Computed properties of Ba3LaAs2 (Immm)

Ba3LaAs2 was derived from Ba3LaBi2 (Immm; itself made from Ba2Bi by substitution) by replacing Bi by As.

The DFT code relaxed the cell in PBEsol, with the DFT code's soft PAW datasets, plane waves to 420 eV, Gaussian smearing of 0.1 eV. A copy was also relaxed with the machine-learned potential MACE-MPA-0 and r2SCAN.

Computing times, on virtual CPUs of a shared Intel Xeon (Granite Rapids) server
Method | k-points | One run
PBEsol | 8×8×8 | 77 s on 1 CPU
r2SCAN | 8×8×8 | 2.5 min on 1 CPU
MACE-MPA-0 | n/a | under 1 s on 1 CPU
One run is the wall time to compute the 6-atom cell from scratch, at fixed geometry with those k-points, plus any analysis of its bands, orbitals and charges, which differs between methods.

The density of states is a broadened average over interpolated bands, and can be 20% or more from the value at the Fermi level itself. PBEsol: This metal's phonons change too much with the k-mesh or smearing to give.

Formation energy (eV/atom): PBEsol gives −0.879, MACE-MPA-0 gives −0.830, r2SCAN gives −1.044
Volume per atom (Å³): PBEsol gives 33.50, MACE-MPA-0 gives 35.86, r2SCAN gives 35.59
Bulk modulus (GPa): PBEsol gives 34, MACE-MPA-0 gives 29
Density of states at E_F (states/eV per atom): PBEsol gives 0.84, r2SCAN gives 0.76
Shear modulus (GPa): PBEsol gives 17, MACE-MPA-0 gives 16

It has no band gap in PBEsol, and the states at the Fermi level are mainly Ba d and La d.

At 0 K, MACE-MPA-0 finds no imaginary vibration in a supercell of 24 atoms.

The crystal is orthorhombic (Immm). Its primitive cell in POSCAR format:
Ba3LaAs2
1.0
0 -4.6644 0
-4.9446 0 0
2.4723 -2.3322 -8.7141
Ba La As
3 1 2
Direct
0.6839 0.3161 0.6323
0.3161 0.6839 0.3677
0 0.5 0
0.5 0 0
0.8736 0.1264 0.2529
0.1264 0.8736 0.7471